Relaxed structures: HfTi3Si4

The Ti and Hf atoms of HfTi3Si4 were arranged in different patterns on the sites that they share. All patterns used one cell of 16 atoms with 8 of these sites, and the atoms and the lattice relaxed.

HfTi3Si4 (P21/m), P21/m order with 40% unlike pairs, relaxed in r2SCAN (VASP):
{"group": "P2_1/m", "cell": {"a": 6.612, "b": 3.667, "c": 10.121, "beta": 90.52}, "sites": [["Hf", "2e", 0.1798, 0.75, 0.3129], ["Si", "2e", 0.0433, 0.75, 0.0687], ["Si", "2e", 0.0504, 0.75, 0.5717], ["Si", "2e", 0.4486, 0.25, 0.8245], ["Si", "2e", 0.4714, 0.25, 0.3212], ["Ti", "2e", 0.1724, 0.75, 0.8155], ["Ti", "2e", 0.3234, 0.25, 0.5618], ["Ti", "2e", 0.3252, 0.25, 0.0648]]}

HfTi3Si4 (P21/m), P21/m order with 40% unlike pairs, relaxed in LDA (VASP):
{"group": "P2_1/m", "cell": {"a": 6.518, "b": 3.63, "c": 10.007, "beta": 90.57}, "sites": [["Hf", "2e", 0.1805, 0.75, 0.3136], ["Si", "2e", 0.0436, 0.75, 0.0696], ["Si", "2e", 0.0516, 0.75, 0.5729], ["Si", "2e", 0.4477, 0.25, 0.8261], ["Si", "2e", 0.4725, 0.25, 0.3223], ["Ti", "2e", 0.1721, 0.75, 0.816], ["Ti", "2e", 0.323, 0.25, 0.5617], ["Ti", "2e", 0.3249, 0.25, 0.0656]]}

HfTi3Si4 (Pmc21), relaxed in r2SCAN (VASP):
{"group": "Pmc2_1", "cell": {"a": 3.67, "b": 10.111, "c": 6.619}, "sites": [["Hf", "2b", 0.5, 0.4371, 0.6649], ["Si", "2a", 0, 0.051, 0.445], ["Si", "2a", 0, 0.4405, 0.9502], ["Si", "2b", 0.5, 0.1915, 0.5302], ["Si", "2b", 0.5, 0.296, 0.0378], ["Ti", "2a", 0, 0.1869, 0.8116], ["Ti", "2a", 0, 0.3103, 0.3163], ["Ti", "2b", 0.5, 0.0586, 0.1675]]}

HfTi3Si4 (Pmc21), relaxed in LDA (VASP):
{"group": "Pmc2_1", "cell": {"a": 3.634, "b": 9.997, "c": 6.526}, "sites": [["Hf", "2b", 0.5, 0.4374, 0.665], ["Si", "2a", 0, 0.0494, 0.4447], ["Si", "2a", 0, 0.4411, 0.95], ["Si", "2b", 0.5, 0.1922, 0.5299], ["Si", "2b", 0.5, 0.2941, 0.0386], ["Ti", "2a", 0, 0.1875, 0.8108], ["Ti", "2a", 0, 0.31, 0.3164], ["Ti", "2b", 0.5, 0.0578, 0.168]]}

HfTi3Si4 (P21/m), P21/m order with 30% unlike pairs, relaxed in r2SCAN (VASP):
{"group": "P2_1/m", "cell": {"a": 6.623, "b": 3.668, "c": 10.099, "beta": 90.49}, "sites": [["Hf", "2e", 0.3264, 0.25, 0.9343], ["Si", "2e", 0.037, 0.75, 0.9255], ["Si", "2e", 0.0423, 0.75, 0.4281], ["Si", "2e", 0.4483, 0.25, 0.1873], ["Si", "2e", 0.4588, 0.25, 0.6719], ["Ti", "2e", 0.1745, 0.75, 0.1884], ["Ti", "2e", 0.1782, 0.75, 0.6842], ["Ti", "2e", 0.3193, 0.25, 0.4367]]}

HfTi3Si4 (P21/m), P21/m order with 30% unlike pairs, relaxed in LDA (VASP):
{"group": "P2_1/m", "cell": {"a": 6.531, "b": 3.631, "c": 9.984, "beta": 90.56}, "sites": [["Hf", "2e", 0.3268, 0.25, 0.9337], ["Si", "2e", 0.0369, 0.75, 0.9241], ["Si", "2e", 0.0422, 0.75, 0.4268], ["Si", "2e", 0.4471, 0.25, 0.187], ["Si", "2e", 0.4587, 0.25, 0.6701], ["Ti", "2e", 0.1746, 0.75, 0.1882], ["Ti", "2e", 0.179, 0.75, 0.6838], ["Ti", "2e", 0.3184, 0.25, 0.436]]}
